Relaxed structures: LiAg

The outermost plane of Ag on both faces of a (001) film of LiAg was replaced by Zn, Pd or Cd. The film has 12 atoms in its cell. They relaxed, at the in-plane lattice that an earlier step gave it.

A (001) film of LiAg, about 9 Å thick, relaxed in PBE (VASP):
12
Lattice="4.7316 0 0 0 4.7316 0 0 0 20.5478" pbc="T T F"
Li 2.366 0 6.417
Ag 0 2.366 6.571
Ag 2.366 2.366 7.992
Li 0 0 8.07
Ag 2.366 0 9.496
Li 0 2.366 9.524
Li 2.366 2.366 11.024
Ag 0 0 11.052
Li 2.366 0 12.478
Ag 0 2.366 12.556
Ag 2.366 2.366 13.977
Li 0 0 14.13

A (001) film of LiAg, about 9 Å thick, with Zn for the outermost Ag, relaxed in PBE (VASP):
12
Lattice="4.7316 0 0 0 4.7316 0 0 0 20.7151" pbc="T T F"
Li 2.366 0 6.486
Zn 0 2.366 6.769
Ag 2.366 2.366 7.94
Li 0 0 8.226
Ag 2.366 0 9.552
Li 0 2.366 9.716
Li 2.366 2.366 10.999
Ag 0 0 11.163
Li 2.366 0 12.489
Ag 0 2.366 12.775
Zn 2.366 2.366 13.946
Li 0 0 14.23

A (001) film of LiAg, about 9 Å thick, with Pd for the outermost Ag, relaxed in PBE (VASP):
12
Lattice="4.7316 0 0 0 4.7316 0 0 0 20.7151" pbc="T T F"
Li 2.366 0 6.494
Pd 0 2.366 6.838
Li 0 0 8.075
Ag 2.366 2.366 8.079
Li 0 2.366 9.496
Ag 2.366 0 9.614
Ag 0 0 11.101
Li 2.366 2.366 11.219
Li 2.366 0 12.641
Ag 0 2.366 12.636
Pd 2.366 2.366 13.878
Li 0 0 14.221

A (001) film of LiAg, about 9 Å thick, with Cd for the outermost Ag, relaxed in PBE (VASP):
12
Lattice="4.7316 0 0 0 4.7316 0 0 0 20.7151" pbc="T T F"
Li 2.366 0 6.386
Cd 0 2.366 6.403
Ag 2.366 2.366 7.987
Li 0 0 8.191
Ag 2.366 0 9.568
Li 0 2.366 9.718
Li 2.366 2.366 10.997
Ag 0 0 11.147
Li 2.366 0 12.524
Ag 0 2.366 12.728
Li 0 0 14.329
Cd 2.366 2.366 14.312
